Crystal record: Cu2Hf3Zr (Cm)

This crystal was modelled from CuZr2 (C2/m) by replacing 75% of the Zr by Hf in an ordered pattern.

Method
PBEsol: plane-wave DFT, gave the structure
SevenNet-l3i5: machine-learned potential, relaxed for itself
r2SCAN: meta-GGA DFT, at the PBEsol geometry

Computing times, on virtual CPUs of a shared Intel Xeon (Granite Rapids) server
Method | k-points | One run
PBEsol | 11×11×11 | 3.9 min on 4 CPUs
r2SCAN | 11×11×11 | 3.1 min on 4 CPUs
SevenNet-l3i5 | n/a | under 1 s on 1 CPU
One run is the wall time to compute the 6-atom cell from scratch, at fixed geometry with those k-points, plus any analysis of its bands, orbitals and charges, which differs between methods.

The density of states is a broadened average over interpolated bands, and can be 20% or more from the value at the Fermi level itself.

Structure
The crystal is monoclinic (Cm). Its primitive cell in extended XYZ format, in Å:
6
Lattice="0 0 -3.1892 -3.4651 -3.8782 1.5946 -5.4671 3.8536 1.5946" pbc="T T T"
Cu -1.236 0.124 -1.595
Cu -7.709 -0.135 1.595
Hf -3.245 -2.035 -1.595
Hf -5.661 2.022 1.595
Hf -3.261 0.749 0
Zr -5.686 -0.798 0

Properties
Property | PBEsol | SevenNet-l3i5 | r2SCAN
Formation energy (eV/atom) | −0.079 | −0.111 | n/a
Volume per atom (Å³) | 18.37 | 19.08 | n/a
Bulk modulus (GPa) | n/a | 98 | n/a
Density of states within 0.4 eV of E_F (states/eV per atom) | 0.95 | n/a | 0.87

It has no band gap in PBEsol.

Stability
At 0 K, SevenNet-l3i5 finds no imaginary vibration in a supercell of 12 atoms. Its PBEsol energy of mixing from CuZr2 and CuHf2 in the C2/m structure is +4 meV/atom.